Relaxed structures: LaYAgAl

One point defect at a time was put into LaYAgAl: Ag-on-Al antisite; La vacancy. The perfect cell has 32 atoms. Its lattice was held, and the atoms relaxed.

LaYAgAl (F-43m), relaxed in N12 (VASP):
{"group": "F-43m", "cell": {"a": 7.433}, "sites": [["Ag", "4d", 0.25, 0.25, 0.75], ["Al", "4c", 0.25, 0.25, 0.25], ["La", "4a", 0, 0, 0], ["Y", "4b", 0, 0, 0.5]]}

A neutral Ag-on-Al antisite in LaYAgAl (F-43m), 32-atom cell, relaxed in r2SCAN (VASP) (doubtful: the cell's symmetry or starting geometry may have kept it from a lower structure):
{"group": "F-43m", "cell": {"a": 14.978}, "sites": [["Ag", "4a", 0, 0, 0], ["Ag", "4c", 0.25, 0.25, 0.25], ["Ag", "4d", 0.25, 0.25, 0.75], ["Ag", "24f", 0, 0, 0.2518], ["Al", "4b", 0, 0, 0.5], ["Al", "24g", 0.0004, 0.25, 0.75], ["La", "16e", 0.1254, 0.1254, 0.1254], ["La", "16e", 0.1261, 0.1261, 0.6261], ["Y", "16e", 0.1236, 0.1236, 0.8764], ["Y", "16e", 0.1245, 0.1245, 0.3755]]}

A neutral Ag-on-Al antisite in LaYAgAl (F-43m), 32-atom cell, relaxed in PBEsol (VASP) (doubtful: the cell's symmetry or starting geometry may have kept it from a lower structure):
{"group": "F-43m", "cell": {"a": 14.771}, "sites": [["Ag", "4a", 0, 0, 0], ["Ag", "4c", 0.25, 0.25, 0.25], ["Ag", "4d", 0.25, 0.25, 0.75], ["Ag", "24f", 0, 0, 0.2541], ["Al", "4b", 0, 0, 0.5], ["Al", "24g", 0.0002, 0.25, 0.75], ["La", "16e", 0.1253, 0.1253, 0.1253], ["La", "16e", 0.1264, 0.1264, 0.6264], ["Y", "16e", 0.1234, 0.1234, 0.8766], ["Y", "16e", 0.1248, 0.1248, 0.3752]]}

A neutral Ag-on-Al antisite in LaYAgAl (F-43m), 32-atom cell, relaxed in N12 (VASP) (doubtful: the cell's symmetry or starting geometry may have kept it from a lower structure):
{"group": "F-43m", "cell": {"a": 14.866}, "sites": [["Ag", "4a", 0, 0, 0], ["Ag", "4c", 0.25, 0.25, 0.25], ["Ag", "4d", 0.25, 0.25, 0.75], ["Ag", "24f", 0, 0, 0.2505], ["Al", "4b", 0, 0, 0.5], ["Al", "24g", 0.0002, 0.25, 0.75], ["La", "16e", 0.1256, 0.1256, 0.1256], ["La", "16e", 0.1258, 0.1258, 0.6258], ["Y", "16e", 0.1242, 0.1242, 0.8758], ["Y", "16e", 0.1246, 0.1246, 0.3754]]}

A neutral La vacancy in LaYAgAl (F-43m), 32-atom cell, relaxed in r2SCAN (VASP) (doubtful: the cell's symmetry or starting geometry may have kept it from a lower structure):
{"group": "F-43m", "cell": {"a": 14.978}, "sites": [["Ag", "16e", 0.0769, 0.0769, 0.0769], ["Ag", "16e", 0.1281, 0.1281, 0.6281], ["Al", "16e", 0.1135, 0.1135, 0.8865], ["Al", "16e", 0.1256, 0.1256, 0.3744], ["La", "4b", 0, 0, 0.5], ["La", "24g", 0.0051, 0.25, 0.25], ["Y", "4c", 0.25, 0.25, 0.25], ["Y", "4d", 0.25, 0.25, 0.75], ["Y", "24f", 0, 0, 0.2506]]}

A neutral La vacancy in LaYAgAl (F-43m), 32-atom cell, relaxed in PBEsol (VASP) (doubtful: the cell's symmetry or starting geometry may have kept it from a lower structure):
{"group": "F-43m", "cell": {"a": 14.771}, "sites": [["Ag", "16e", 0.0762, 0.0762, 0.0762], ["Ag", "16e", 0.1279, 0.1279, 0.6279], ["Al", "16e", 0.1138, 0.1138, 0.8862], ["Al", "16e", 0.1253, 0.1253, 0.3747], ["La", "4b", 0, 0, 0.5], ["La", "24g", 0.0061, 0.25, 0.25], ["Y", "4c", 0.25, 0.25, 0.25], ["Y", "4d", 0.25, 0.25, 0.75], ["Y", "24f", 0, 0, 0.2513]]}

A neutral La vacancy in LaYAgAl (F-43m), 32-atom cell, relaxed in N12 (VASP) (doubtful: the cell's symmetry or starting geometry may have kept it from a lower structure):
{"group": "F-43m", "cell": {"a": 14.866}, "sites": [["Ag", "16e", 0.0784, 0.0784, 0.0784], ["Ag", "16e", 0.1276, 0.1276, 0.6276], ["Al", "16e", 0.116, 0.116, 0.884], ["Al", "16e", 0.1241, 0.1241, 0.3759], ["La", "4b", 0, 0, 0.5], ["La", "24g", 0.0072, 0.25, 0.25], ["Y", "4c", 0.25, 0.25, 0.25], ["Y", "4d", 0.25, 0.25, 0.75], ["Y", "24f", 0, 0, 0.2514]]}
